Relaxed structures: YNiHgSi2

In YNiHgSi2, every Si atom was replaced by Ge, Sn or Pb. Each began in the structure of YNiHgSi2, and the atoms and the lattice relaxed within its symmetry.

YNiHgSi2 (I-4m2), relaxed in SOGGA (VASP):
{"group": "I-4m2", "cell": {"a": 4.02, "c": 10.377}, "sites": [["Hg", "2d", 0, 0.5, 0.75], ["Ni", "2c", 0, 0.5, 0.25], ["Si", "4e", 0, 0, 0.3894], ["Y", "2a", 0, 0, 0]]}

YNiHgSi2 (I-4m2), relaxed in SCAN (VASP):
{"group": "I-4m2", "cell": {"a": 4.08, "c": 10.199}, "sites": [["Hg", "2d", 0, 0.5, 0.75], ["Ni", "2c", 0, 0.5, 0.25], ["Si", "4e", 0, 0, 0.3872], ["Y", "2a", 0, 0, 0]]}

YNiHgSi2 (I-4m2), relaxed in HISS (our DFT code):
{"group": "I-4m2", "cell": {"a": 4.063, "c": 10.333}, "sites": [["Hg", "2d", 0, 0.5, 0.75], ["Ni", "2c", 0, 0.5, 0.25], ["Si", "4e", 0, 0, 0.3891], ["Y", "2a", 0, 0, 0]]}

YNiHgSi2 (I-4m2), relaxed in LDA (CP2K):
{"group": "I-4m2", "cell": {"a": 3.996, "c": 10.287}, "sites": [["Hg", "2d", 0, 0.5, 0.75], ["Ni", "2c", 0, 0.5, 0.25], ["Si", "4e", 0, 0, 0.3896], ["Y", "2a", 0, 0, 0]]}

YNiHgGe2 (I-4m2), relaxed in PBEsol (our DFT code):
{"group": "I-4m2", "cell": {"a": 4.096, "c": 10.831}, "sites": [["Ge", "4e", 0, 0, 0.3886], ["Hg", "2d", 0, 0.5, 0.75], ["Ni", "2c", 0, 0.5, 0.25], ["Y", "2a", 0, 0, 0]]}

YNiHgGe2 (I-4m2), relaxed in optB86b-vdW (VASP):
{"group": "I-4m2", "cell": {"a": 4.135, "c": 11.03}, "sites": [["Ge", "4e", 0, 0, 0.389], ["Hg", "2d", 0, 0.5, 0.75], ["Ni", "2c", 0, 0.5, 0.25], ["Y", "2a", 0, 0, 0]]}

YNiHgGe2 (I-4m2), relaxed in SCAN (VASP):
{"group": "I-4m2", "cell": {"a": 4.153, "c": 10.615}, "sites": [["Ge", "4e", 0, 0, 0.3857], ["Hg", "2d", 0, 0.5, 0.75], ["Ni", "2c", 0, 0.5, 0.25], ["Y", "2a", 0, 0, 0]]}

YNiHgGe2 (I-4m2), relaxed in HSE06 (our DFT code):
{"group": "I-4m2", "cell": {"a": 4.148, "c": 10.773}, "sites": [["Ge", "4e", 0, 0, 0.3878], ["Hg", "2d", 0, 0.5, 0.75], ["Ni", "2c", 0, 0.5, 0.25], ["Y", "2a", 0, 0, 0]]}

YNiHgGe2 (I-4m2), relaxed in HISS (our DFT code):
{"group": "I-4m2", "cell": {"a": 4.137, "c": 10.695}, "sites": [["Ge", "4e", 0, 0, 0.3879], ["Hg", "2d", 0, 0.5, 0.75], ["Ni", "2c", 0, 0.5, 0.25], ["Y", "2a", 0, 0, 0]]}

YNiHgGe2 (I-4m2), relaxed in LDA (CP2K):
{"group": "I-4m2", "cell": {"a": 4.05, "c": 10.693}, "sites": [["Ge", "4e", 0, 0, 0.3893], ["Hg", "2d", 0, 0.5, 0.75], ["Ni", "2c", 0, 0.5, 0.25], ["Y", "2a", 0, 0, 0]]}

YNiHgSn2 (I-4m2), unstable to distortion according to a learned potential, relaxed in PBEsol (our DFT code):
{"group": "I-4m2", "cell": {"a": 4.28, "c": 11.906}, "sites": [["Hg", "2d", 0, 0.5, 0.75], ["Ni", "2c", 0, 0.5, 0.25], ["Sn", "4e", 0, 0, 0.385], ["Y", "2a", 0, 0, 0]]}

YNiHgSn2 (I-4m2), unstable to distortion according to a learned potential, relaxed in optB86b-vdW (VASP):
{"group": "I-4m2", "cell": {"a": 4.305, "c": 12.086}, "sites": [["Hg", "2d", 0, 0.5, 0.75], ["Ni", "2c", 0, 0.5, 0.25], ["Sn", "4e", 0, 0, 0.3855], ["Y", "2a", 0, 0, 0]]}

YNiHgSn2 (I-4m2), unstable to distortion according to a learned potential, relaxed in SOGGA (VASP):
{"group": "I-4m2", "cell": {"a": 4.262, "c": 11.878}, "sites": [["Hg", "2d", 0, 0.5, 0.75], ["Ni", "2c", 0, 0.5, 0.25], ["Sn", "4e", 0, 0, 0.3852], ["Y", "2a", 0, 0, 0]]}

YNiHgSn2 (I-4m2), unstable to distortion according to a learned potential, relaxed in SCAN (VASP):
{"group": "I-4m2", "cell": {"a": 4.342, "c": 11.69}, "sites": [["Hg", "2d", 0, 0.5, 0.75], ["Ni", "2c", 0, 0.5, 0.25], ["Sn", "4e", 0, 0, 0.3824], ["Y", "2a", 0, 0, 0]]}

YNiHgSn2 (I-4m2), unstable to distortion according to a learned potential, relaxed in HSE06 (our DFT code):
{"group": "I-4m2", "cell": {"a": 4.361, "c": 11.739}, "sites": [["Hg", "2d", 0, 0.5, 0.75], ["Ni", "2c", 0, 0.5, 0.25], ["Sn", "4e", 0, 0, 0.3833], ["Y", "2a", 0, 0, 0]]}

YNiHgSn2 (I-4m2), unstable to distortion according to a learned potential, relaxed in HISS (our DFT code):
{"group": "I-4m2", "cell": {"a": 4.354, "c": 11.647}, "sites": [["Hg", "2d", 0, 0.5, 0.75], ["Ni", "2c", 0, 0.5, 0.25], ["Sn", "4e", 0, 0, 0.3831], ["Y", "2a", 0, 0, 0]]}

YNiHgSn2 (I-4m2), unstable to distortion according to a learned potential, relaxed in LDA (CP2K):
{"group": "I-4m2", "cell": {"a": 4.219, "c": 11.81}, "sites": [["Hg", "2d", 0, 0.5, 0.75], ["Ni", "2c", 0, 0.5, 0.25], ["Sn", "4e", 0, 0, 0.3862], ["Y", "2a", 0, 0, 0]]}

YNiHgGe2 (I-4m2), held on the lattice of YNiHgSi2, relaxed in r2SCAN (our DFT code):
{"group": "I-4m2", "cell": {"a": 4.076, "c": 10.397}, "sites": [["Ge", "4e", 0, 0, 0.3877], ["Hg", "2d", 0, 0.5, 0.75], ["Ni", "2c", 0, 0.5, 0.25], ["Y", "2a", 0, 0, 0]]}

YNiHgGe2 (I-4m2), held on the lattice of YNiHgSi2, relaxed in PBEsol (our DFT code):
{"group": "I-4m2", "cell": {"a": 4.035, "c": 10.379}, "sites": [["Ge", "4e", 0, 0, 0.3879], ["Hg", "2d", 0, 0.5, 0.75], ["Ni", "2c", 0, 0.5, 0.25], ["Y", "2a", 0, 0, 0]]}

YNiHgGe2 (I-4m2), held on the lattice of YNiHgSi2, relaxed in optB86b-vdW (VASP):
{"group": "I-4m2", "cell": {"a": 4.072, "c": 10.451}, "sites": [["Ge", "4e", 0, 0, 0.3879], ["Hg", "2d", 0, 0.5, 0.75], ["Ni", "2c", 0, 0.5, 0.25], ["Y", "2a", 0, 0, 0]]}

YNiHgGe2 (I-4m2), held on the lattice of YNiHgSi2, relaxed in SCAN (VASP):
{"group": "I-4m2", "cell": {"a": 4.08, "c": 10.199}, "sites": [["Ge", "4e", 0, 0, 0.3855], ["Hg", "2d", 0, 0.5, 0.75], ["Ni", "2c", 0, 0.5, 0.25], ["Y", "2a", 0, 0, 0]]}

YNiHgGe2 (I-4m2), held on the lattice of YNiHgSi2, relaxed in HSE06 (our DFT code):
{"group": "I-4m2", "cell": {"a": 4.073, "c": 10.388}, "sites": [["Ge", "4e", 0, 0, 0.3874], ["Hg", "2d", 0, 0.5, 0.75], ["Ni", "2c", 0, 0.5, 0.25], ["Y", "2a", 0, 0, 0]]}

YNiHgGe2 (I-4m2), held on the lattice of YNiHgSi2, relaxed in HISS (our DFT code):
{"group": "I-4m2", "cell": {"a": 4.063, "c": 10.334}, "sites": [["Ge", "4e", 0, 0, 0.3875], ["Hg", "2d", 0, 0.5, 0.75], ["Ni", "2c", 0, 0.5, 0.25], ["Y", "2a", 0, 0, 0]]}

YNiHgGe2 (I-4m2), held on the lattice of YNiHgSi2, relaxed in LDA (CP2K):
{"group": "I-4m2", "cell": {"a": 3.996, "c": 10.287}, "sites": [["Ge", "4e", 0, 0, 0.3888], ["Hg", "2d", 0, 0.5, 0.75], ["Ni", "2c", 0, 0.5, 0.25], ["Y", "2a", 0, 0, 0]]}
